AgMo3 (P4/mmm)

This crystal was modelled from WMo3 (P4/mmm; itself made from Mo by substitution) by replacing W by Ag.

Structure relaxed by PBEsol in the program VASP. Relaxed separately: the machine-learned potential PET-MAD-S 1.6.

Computing times, on virtual CPUs of a shared server
Method | k-points | One run
PBEsol (VASP) | 11×11×6 | not given
r2SCAN (Quantum ESPRESSO) | 11×11×6 | 2.9 min on 2 CPUs
PET-MAD-S 1.6 | n/a | under 1 s on 1 CPU
One run is the wall time to compute the 4-atom cell from scratch, at fixed geometry with those k-points, plus any analysis of its bands, orbitals and charges, which differs between methods.

A machine-learned potential finds that this structure, once disturbed, distorts and gains at least 56 meV per atom. The plasma energy is the unscreened one, from the bands' slopes on the Fermi surface, which was sampled on a fine grid of its own, and not on the k-mesh. It is not the plasmon's energy, which is shifted by transitions between bands. Among metals that have been measured, Drude fits to optical data mostly come within 10% of such values for simple and noble metals. They are up to about 40% lower for transition metals and their compounds, and lower still for strongly correlated ones. The mean over directions is a root mean square, and can be far from the value in any one direction: here the values in the basal plane and along c differ by a factor of up to 1.6. The product ρλ of resistivity and mean free path follows from the Fermi surface alone, which was sampled on a fine grid of its own, and not on the k-mesh. It assumes one mean free path λ for all electrons, and gives neither ρ nor λ by itself. The smaller it is, the less resistivity a thin film's or wire's surfaces add. As a guide to real films it is rough: among metals that have been measured, fits to resistivity against thickness match it for some, and are larger for most, at times tenfold. The mean over directions is a harmonic one, and can be far from the value in any one direction: here the values in the basal plane and along c differ by a factor of up to 2.1.

The crystal is tetragonal (P4/mmm). Its primitive cell in POSCAR format:
AgMo3
1.0
3.2714 0 0
0 3.2714 0
0 0 5.8868
Mo Ag
3 1
Direct
0 0 0.2717
0.5 0.5 0.5
0 0 0.7283
0.5 0.5 0

At 0 K, PBEsol finds no imaginary vibration at the zone centre. In PBEsol it is unstable against its elements.

Property | PBEsol | PET-MAD-S 1.6
Formation energy (eV/atom) | 0.419 | 0.486
Volume per atom (Å³) | 15.75 | 16.20
Drude plasma energy (mean over directions), in eV | 4.98 | n/a
Resistivity times mean free path, ρλ (mean over directions), in 10⁻¹⁶ Ω m² | 8.71 | n/a

It has no band gap in PBEsol, and the states at the Fermi level are mainly Mo d.